Relaxed structures: Ba2PdGe

Films of Ba2PdGe with (11-20) faces were cut to different thicknesses. Each has the bulk's composition, and bare surfaces. Indices refer to the conventional cell of the ordered crystal (R3m). The in-plane lattice was held at the bulk's, and all atoms relaxed.

Ba2PdGe (R3m), relaxed in PBEsol:
{"group": "R3m", "cell": {"a": 4.476, "c": 25.915}, "sites": [["Ba", "3a", 0, 0, 0.0015], ["Ba", "3a", 0, 0, 0.1589], ["Ge", "3a", 0, 0, 0.7469], ["Pd", "3a", 0, 0, 0.4135]]}

The (11-20) surface of Ba2PdGe (R3m), 4.5 Å film, relaxed in r2SCAN:
8
Lattice="9.3083 0.0529 0 -2.2502 7.522 0 0 0 15.2377" pbc="T T F"
Ba 4.225 2.547 6.435
Ba 8.054 3.775 6.446
Ge 5.332 5.809 6.352
Pd 6.885 0.66 6.852
Pd 5.76 4.421 8.385
Ba 3.1 6.308 8.803
Ba 6.929 7.536 8.791
Ge 6.457 2.048 8.886

The (11-20) surface of Ba2PdGe (R3m), 4.5 Å film, relaxed in PBEsol:
8
Lattice="9.0167 0.0001 0 -2.2218 7.427 0 0 0 15.2377" pbc="T T F"
Ge 5.132 5.695 6.342
Ba 4.057 2.478 6.456
Ba 7.805 3.67 6.465
Pd 6.665 0.629 6.838
Pd 5.554 4.342 8.4
Ba 2.946 6.191 8.781
Ba 6.694 7.384 8.773
Ge 6.243 1.981 8.896

The (11-20) surface of Ba2PdGe (R3m), 6.7 Å film, relaxed in r2SCAN:
12
Lattice="9.3083 0.0529 0 -2.2502 7.522 0 0 0 17.4754" pbc="T T F"
Ba 4.172 2.639 6.37
Ba 8.046 3.714 6.419
Ge 5.415 5.727 6.523
Pd 6.903 0.617 6.782
Ba 0.02 0.073 8.738
Ge 6.255 2.02 8.738
Pd 5.898 4.528 8.738
Ba 2.935 6.308 8.738
Pd 6.903 0.617 10.693
Ge 5.415 5.727 10.953
Ba 4.172 2.639 11.106
Ba 8.046 3.714 11.056

The (11-20) surface of Ba2PdGe (R3m), 6.7 Å film, relaxed in PBEsol:
12
Lattice="9.0167 0.0001 0 -2.2218 7.427 0 0 0 17.4754" pbc="T T F"
Ba 4.034 2.551 6.369
Ba 7.784 3.635 6.434
Ge 5.199 5.616 6.483
Pd 6.677 0.579 6.775
Ba 0.023 0.056 8.738
Ge 6.074 1.967 8.738
Pd 5.662 4.447 8.738
Ba 2.811 6.181 8.738
Pd 6.677 0.579 10.7
Ba 7.784 3.635 11.041
Ge 5.199 5.616 10.992
Ba 4.034 2.551 11.106

The (11-20) surface of Ba2PdGe (R3m), 9.0 Å film, relaxed in r2SCAN:
16
Lattice="9.3083 0.0529 0 -2.2502 7.522 0 0 0 19.713" pbc="T T F"
Ba 4.235 2.604 6.43
Ba 8.05 3.707 6.442
Ge 5.401 5.707 6.455
Pd 6.912 0.598 6.741
Ba 9.274 0.095 8.723
Pd 5.745 4.525 8.696
Ba 2.937 6.35 8.695
Ge 6.44 1.998 8.775
Ge 5.315 5.759 10.938
Pd 6.87 0.764 11.017
Ba 4.062 2.589 11.018
Ba 8.149 3.856 10.99
Pd 5.787 4.359 12.972
Ge 6.526 1.946 13.258
Ba 3.11 6.365 13.283
Ba 6.925 7.468 13.271

The (11-20) surface of Ba2PdGe (R3m), 9.0 Å film, relaxed in PBEsol:
16
Lattice="9.0167 0.0001 0 -2.2218 7.427 0 0 0 19.713" pbc="T T F"
Ba 4.067 2.523 6.466
Ba 7.804 3.618 6.477
Ge 5.191 5.598 6.47
Pd 6.689 0.564 6.752
Ba -0.01 0.045 8.729
Pd 5.539 4.423 8.706
Ba 2.788 6.236 8.705
Ge 6.232 1.937 8.792
Ge 5.121 5.65 10.921
Pd 6.65 0.709 11.007
Ba 3.899 2.522 11.008
Ba -1.121 3.759 10.984
Pd 5.578 4.278 12.961
Ge 6.302 1.884 13.243
Ba 2.956 6.236 13.247
Ba 6.693 7.331 13.236
